Computed properties of Na2Au3 (Immm)

The starting structure is that of K2Au3 (Immm), with K replaced by Na.

GPAW relaxed the cell in PBE, with GPAW's PBE PAW data sets, plane waves to 550 eV, Gaussian smearing of 0.1 eV. A copy was also relaxed with the machine-learned potential PET-MAD-S 1.6.

Computing times, on virtual CPUs of a shared server
Method | k-points | One run
PBE (GPAW) | 10×10×10 | 3.9 min on 2 CPUs
PET-MAD-S 1.6 | n/a | under 1 s on 1 CPU
One run is the wall time to compute the 5-atom cell from scratch, at fixed geometry with those k-points, plus any analysis of its bands, orbitals and charges, which differs between methods.

The density of states is a broadened average over interpolated bands, and can be 20% or more from the value at the Fermi level itself.

The crystal is orthorhombic, Immm (No. 71), with a = 4.796 Å, b = 5.542 Å, c = 8.715 Å. Its sites are Na 4j (0, 1/2, 0.190); Au 2a (0, 0, 0), 4h (0, 0.243, 1/2).

Property | Method and value
Formation energy (eV/atom) | PBE gives −0.335, PET-MAD-S 1.6 gives −0.343
Volume per atom (Å³) | PBE gives 23.16, PET-MAD-S 1.6 gives 22.53
Bulk modulus (GPa) | PBE gives 43, PET-MAD-S 1.6 gives 46
Density of states at E_F (states/eV per atom) | PBE gives 0.23
Shear modulus (GPa) | PBE gives 14, PET-MAD-S 1.6 gives 17
Highest phonon at Γ (cm⁻¹) | PBE gives 185, PET-MAD-S 1.6 gives 187

It has no band gap in PBE, and the states at the Fermi level are mainly Au d, Au p and Au s.

At 0 K, PBE finds no imaginary vibration at the zone centre.